Relaxed structures: Ni2AuAg

In Ni2AuAg, every Ni atom was replaced by Cu, Pd or Pt. Each began in the structure of Ni2AuAg, and the atoms and the lattice relaxed within its symmetry.

Pt2AuAg (Pmm2), held on the lattice of Ni2AuAg, relaxed in PBEsol (VASP):
{"group": "Pmm2", "cell": {"a": 2.717, "b": 4.321, "c": 4.706}, "sites": [["Ag", "1b", 0, 0.5, 0.9999], ["Au", "1d", 0.5, 0.5, 0.4994], ["Pt", "1a", 0, 0, 0.3326], ["Pt", "1c", 0.5, 0, 0.8348]]}
